Relaxed structures: CoNi3Si4

In CoNi3Si4 at 8 GPa, every Ni atom was replaced by Ru or Pd. Each began in the structure of CoNi3Si4, and the atoms and the lattice relaxed at 8 GPa within its symmetry.

CoRu3Si4 (Pm), at 8 GPa, spin-polarized, relaxed in PBE (VASP):
{"group": "Pm", "cell": {"a": 5.639, "b": 2.906, "c": 6.23, "beta": 90.06}, "sites": [["Co", "1a", 0.0093, 0, 0.8001], ["Ru", "1a", 0.5103, 0, 0.6941], ["Ru", "1b", 0.4907, 0.5, 0.305], ["Ru", "1b", 0.9909, 0.5, 0.1962], ["Si", "1a", 0.1798, 0, 0.4526], ["Si", "1a", 0.6879, 0, 0.0463], ["Si", "1b", 0.3076, 0.5, 0.9441], ["Si", "1b", 0.8235, 0.5, 0.5616]]}

CoPd3Si4 (Pm), at 8 GPa, relaxed in PBE (VASP):
{"group": "Pm", "cell": {"a": 5.484, "b": 3.274, "c": 6.04, "beta": 90.37}, "sites": [["Co", "1a", 0.0066, 0, 0.8075], ["Pd", "1a", 0.5097, 0, 0.6898], ["Pd", "1b", 0.4975, 0.5, 0.3048], ["Pd", "1b", 0.9941, 0.5, 0.1888], ["Si", "1a", 0.1673, 0, 0.4464], ["Si", "1a", 0.6859, 0, 0.0583], ["Si", "1b", 0.2994, 0.5, 0.9164], ["Si", "1b", 0.8394, 0.5, 0.588]]}
